Relaxed structures: InAsF6

Films of InAsF6 with (11-20) faces were cut to different thicknesses. Each has the bulk's composition, and bare surfaces. The in-plane lattice was held at the bulk's, and all atoms relaxed.

InAsF6 (R-3), relaxed in r2SCAN:
{"group": "R-3", "cell": {"a": 7.448, "c": 7.564}, "sites": [["As", "3b", 0, 0, 0.5], ["F", "18f", 0.0596, 0.2129, 0.6343], ["In", "3a", 0, 0, 0]]}

InAsF6 (R-3), relaxed in PBEsol:
{"group": "R-3", "cell": {"a": 7.595, "c": 7.476}, "sites": [["As", "3b", 0, 0, 0.5], ["F", "18f", 0.081, 0.2145, 0.6373], ["In", "3a", 0, 0, 0]]}

InAsF6 (R-3), relaxed in HSE06:
{"group": "R-3", "cell": {"a": 7.735, "c": 7.808}, "sites": [["As", "3b", 0, 0, 0.5], ["F", "18f", 0.09, 0.2099, 0.6296], ["In", "3a", 0, 0, 0]]}

The (11-20) surface of InAsF6 (R-3), 3.8 Å film, relaxed in r2SCAN:
8
Lattice="4.9837 0.068 0 -1.2509 6.506 0 0 0 15.6231" pbc="T T F"
F 3.46 0.809 6.595
F 0.292 5.749 6.59
As 2.492 0.034 7.812
F 1.408 1.418 7.794
In -0.625 3.253 7.812
F 2.325 5.156 7.829
F 3.44 0.825 9.033
F 0.273 5.765 9.028

The (11-20) surface of InAsF6 (R-3), 3.8 Å film, relaxed in PBEsol:
8
Lattice="5.0452 0.0006 0 -1.3542 6.4997 0 0 0 15.6231" pbc="T T F"
F 3.477 0.808 6.585
F 0.239 5.669 6.579
As 2.523 0 7.812
F 1.394 1.361 7.788
In -0.677 3.25 7.812
F 2.297 5.139 7.835
F 3.452 0.831 9.044
F 0.214 5.692 9.038

The (11-20) surface of InAsF6 (R-3), 3.8 Å film, relaxed in HSE06:
8
Lattice="5.1698 0.0575 0 -1.3144 6.7323 0 0 0 15.6231" pbc="T T F"
F 3.408 0.955 6.597
F 0.449 5.84 6.593
As 2.585 0.029 7.812
F 1.305 1.213 7.812
In -0.657 3.366 7.812
F 2.551 5.577 7.811
F 3.406 0.95 9.03
F 0.447 5.835 9.026

The (11-20) surface of InAsF6 (R-3), 7.6 Å film, relaxed in r2SCAN:
16
Lattice="4.9837 0.068 0 -1.2509 6.506 0 0 0 19.423" pbc="T T F"
F 0.409 5.847 6.524
F 3.841 0.491 6.853
F 1.769 1.613 7.544
As 2.5 0.054 7.841
In -0.553 3.239 8.043
F 1.974 5.012 8.219
F -0.09 6.147 8.908
F 3.337 0.76 9.23
F 1.021 2.561 10.193
F 3.197 3.68 10.515
F 1.134 4.815 11.204
In 4.911 0.082 11.38
As 1.858 3.267 11.582
F 2.59 1.708 11.879
F 0.517 2.83 12.57
F 2.698 3.98 12.899

The (11-20) surface of InAsF6 (R-3), 7.6 Å film, relaxed in PBEsol:
16
Lattice="5.0452 0.0006 0 -1.3542 6.4997 0 0 0 19.423" pbc="T T F"
F 0.152 5.838 6.514
F 3.686 0.587 6.618
F 1.682 1.556 7.683
As 2.514 0.007 7.754
F 1.987 4.96 7.908
In -0.646 3.242 8.057
F -0.009 5.949 8.974
F 3.514 0.657 9.076
F 0.854 2.594 10.347
F 3.023 3.801 10.449
In 5.014 0.008 11.366
F 1.027 4.79 11.515
F 2.686 1.694 11.74
As 1.854 3.244 11.669
F 0.682 2.663 12.805
F 2.862 3.912 12.909

The (11-20) surface of InAsF6 (R-3), 7.6 Å film, relaxed in HSE06:
16
Lattice="5.1698 0.0575 0 -1.3144 6.7323 0 0 0 19.423" pbc="T T F"
F 0.261 6.134 6.538
F 3.701 0.686 6.572
As 2.602 0.069 7.738
F 1.737 1.582 7.712
F 2.155 5.297 7.837
In -0.605 3.361 8.01
F 3.628 0.724 9.008
F 0.196 6.216 8.978
F 0.885 2.7 10.415
F 3.003 3.94 10.445
In 5.118 0.062 11.413
F 1.044 4.859 11.586
F 2.775 1.842 11.711
As 1.911 3.354 11.685
F 0.811 2.738 12.851
F 2.937 4.022 12.885

The (11-20) surface of InAsF6 (R-3), 11.4 Å film, relaxed in r2SCAN:
24
Lattice="4.9837 0.068 0 -1.2509 6.506 0 0 0 23.2229" pbc="T T F"
F 0.38 5.808 6.592
F 3.779 0.513 6.881
F 1.688 1.583 7.594
As 2.468 0.044 7.902
In -0.609 3.223 7.997
F 1.991 5.02 8.264
F -0.094 6.103 8.978
F 3.302 0.784 9.262
F 0.996 2.642 10.243
F 3.232 3.655 10.592
F 1.222 4.869 11.294
In 0 0 11.611
As 1.866 3.287 11.611
F 2.511 1.705 11.929
F 0.5 2.919 12.631
F 2.737 3.932 12.98
F 0.431 5.79 13.961
F 3.827 0.471 14.245
F 1.742 1.554 14.959
In 4.342 3.351 15.226
As 1.264 6.53 15.321
F 2.045 4.991 15.629
F -0.047 6.061 16.342
F 3.353 0.766 16.631

The (11-20) surface of InAsF6 (R-3), 11.4 Å film, relaxed in PBEsol:
24
Lattice="5.0452 0.0006 0 -1.3542 6.4997 0 0 0 23.2229" pbc="T T F"
F 0.173 5.801 6.539
F 3.672 0.596 6.632
F 1.649 1.536 7.678
As 2.514 0.003 7.785
In -0.648 3.231 7.938
F 2.022 4.974 7.942
F 0.002 5.934 8.994
F 3.498 0.691 9.086
F 0.832 2.671 10.297
F 3.094 3.726 10.471
F 1.143 4.85 11.478
In 0 0 11.611
As 1.846 3.25 11.611
F 2.548 1.65 11.745
F 0.597 2.774 12.752
F 2.859 3.829 12.925
F 0.193 5.809 14.137
F 3.689 0.566 14.229
F 1.669 1.527 15.281
In 4.339 3.269 15.285
As 1.177 6.497 15.438
F 2.042 4.964 15.545
F 0.019 5.905 16.591
F 3.518 0.7 16.684

The (11-20) surface of InAsF6 (R-3), 11.4 Å film, relaxed in HSE06:
24
Lattice="5.1698 0.0575 0 -1.3144 6.7323 0 0 0 23.2229" pbc="T T F"
F 0.293 6.061 6.541
F 3.689 0.675 6.565
F 1.683 1.55 7.646
As 2.593 0.065 7.745
In -0.621 3.359 7.863
F 2.189 5.319 7.891
F 3.58 0.788 8.997
F 0.183 6.215 8.974
F 0.904 2.883 10.304
F 3.163 3.865 10.484
F 1.264 4.994 11.526
In 0 0 11.611
As 1.928 3.395 11.611
F 2.591 1.796 11.697
F 0.693 2.925 12.739
F 2.951 3.907 12.919
F 3.672 0.575 14.249
F 0.276 6.002 14.226
F 1.667 1.471 15.332
In 4.477 3.431 15.36
As 1.262 6.725 15.478
F 2.172 5.24 15.577
F 3.562 0.728 16.682
F 0.166 6.115 16.657

The (11-20) surface of InAsF6 (R-3), 15.2 Å film, relaxed in r2SCAN:
32
Lattice="4.9837 0.068 0 -1.2509 6.506 0 0 0 27.0227" pbc="T T F"
F 0.391 5.822 6.616
F 3.794 0.518 6.924
F 1.701 1.596 7.622
As 2.472 0.054 7.93
In -0.595 3.228 8.067
F 1.984 5.028 8.303
F -0.102 6.119 8.998
F 3.298 0.788 9.301
F 1 2.611 10.288
F 3.215 3.663 10.633
F 1.18 4.853 11.312
In 4.956 0.068 11.576
As 1.852 3.285 11.663
F 2.526 1.713 11.989
F 0.489 2.9 12.67
F 2.703 3.963 13.017
F 0.404 5.864 14.006
F 3.869 0.421 14.352
F 1.833 1.608 15.034
As 2.506 0.036 15.36
In -0.597 3.253 15.447
F 1.928 4.974 15.711
F -0.107 6.164 16.389
F 3.358 0.71 16.735
F 1.061 2.533 17.721
F 3.21 3.708 18.024
F 1.123 4.799 18.72
In 4.953 0.093 18.956
As 1.886 3.267 19.092
F 2.657 1.725 19.401
F 0.564 2.803 20.098
F 2.717 4.005 20.407

The (11-20) surface of InAsF6 (R-3), 15.2 Å film, relaxed in PBEsol:
32
Lattice="5.0452 0.0006 0 -1.3542 6.4997 0 0 0 27.0227" pbc="T T F"
F 0.164 5.812 6.529
F 3.674 0.593 6.619
F 1.657 1.547 7.668
As 2.513 0.009 7.77
F 2.01 4.975 7.933
In -0.646 3.233 7.971
F -0.002 5.949 8.985
F 3.502 0.692 9.074
F 0.842 2.653 10.313
F 3.094 3.719 10.473
F 1.141 4.839 11.479
In -1.351 6.498 11.512
As 1.854 3.243 11.633
F 2.567 1.645 11.758
F 0.611 2.765 12.767
F 2.868 3.834 12.929
F 0.146 5.916 14.094
F 3.757 0.486 14.255
F 1.801 1.605 15.265
As 2.514 0.007 15.39
In 4.365 3.253 15.511
F 1.873 4.911 15.544
F -0.08 6.031 16.549
F 3.526 0.597 16.71
F 0.866 2.559 17.949
F 3.016 3.801 18.038
In 5.014 0.018 19.052
F 1.004 4.775 19.089
As 1.856 3.241 19.253
F 2.711 1.703 19.354
F 0.694 2.657 20.403
F 2.85 3.938 20.494
